Computed properties of CoNiAgCu (Pmm2)

The starting structure is that of NiCu (P-6m2), with 1/2 of the Ni replaced by Co and 1/2 of the Cu replaced by Ag in one ordered arrangement.

The geometry is from PBEsol (VASP, 500 eV cutoff) under symmetry constraints. Single-point runs followed with the hybrid HSE06 (our DFT code).

Computing times, on virtual CPUs of a shared AMD EPYC server
Method | k-points | One run
PBEsol (VASP) | 13×8×8 | not given
TM (VASP) | 13×8×8 | not given
r2SCAN (our DFT code) | 13×8×8 | 1.9 min on 1 CPU
HSE06 (our DFT code) | 11×7×7 | 70 s on 6 CPUs
PBEsol+DMFT (w2dynamics) | 20×12×12 | not given
One run is the wall time to compute the 4-atom cell from scratch, at fixed geometry with those k-points, plus any analysis of its bands, orbitals and charges, which differs between methods. DMFT's k-points and times are for primitive cells, which can have fewer atoms, and one run covers its bands and all the iterations of its loop.

The anisotropy is the energy with the spins across an axis, as a mean over such directions, less that with them along it. Here that axis is the orthorhombic axis of 4.46 Å. It is the spin-orbit part alone, with no dipolar or shape energy, for a perfectly ordered crystal at 0 K, from the magnetic force theorem on a finer k-mesh than the one listed (in the first method, 25×15×15). In tests on 17 metals, PBEsol gave the measured sign for 16, but came within a factor of two for only 10. HSE06 tends to make a metal's bands too wide and its moments too large, so a GGA is often nearer to measurement. Bulk CoNiAgCu was computed with parallel spins. At its relaxed geometry under PBEsol, the lower of two antiparallel starts ends within 15 meV per magnetic atom, so the true order is left open.

data_CoNiAgCu
_symmetry_space_group_name_H-M 'Pmm2'
_symmetry_Int_Tables_number 25
_cell_length_a 2.571
_cell_length_b 4.287
_cell_length_c 4.459
_cell_angle_alpha 90
_cell_angle_beta 90
_cell_angle_gamma 90
loop_
_atom_site_label
_atom_site_fract_x
_atom_site_fract_y
_atom_site_fract_z
Co1 0 0 0.8474
Ni1 0.5 0 0.3169
Cu1 0.5 0.5 0.0007
Ag1 0 0.5 0.5017

Method | Formation energy (eV/atom) | Spin moment per atom (μB) | Volume per atom (Å³) | Magnetocrystalline anisotropy (positive for an easy axis), in meV/atom
PBEsol | 0.277 | 0.50 | 12.29 | 0.062
HSE06 | n/a | 0.69 | n/a | n/a

It has no band gap in PBEsol, and the states at the Fermi level are mainly Co d and Ni d. It has none in HSE06 either. r2SCAN in our DFT code disagrees on the magnetocrystalline anisotropy (positive for an easy axis), giving −0.052 meV/atom. Dynamical mean-field theory (PBEsol+DMFT in w2dynamics; U = 7.3 eV and J = 0.88 eV on Co d; U = 8.5 eV and J = 0.93 eV on Ni d) describes the paramagnet at 600 K. Such results depend on U and J. The paramagnet is a metal whose quasiparticles are damped, so its mass enhancement is rough. It has a mass enhancement of 4.2 and unscreened d moments of up to 1.4 μB.

At 0 K, PBEsol finds no imaginary vibration at the zone centre. In PBEsol it is unstable against its elements.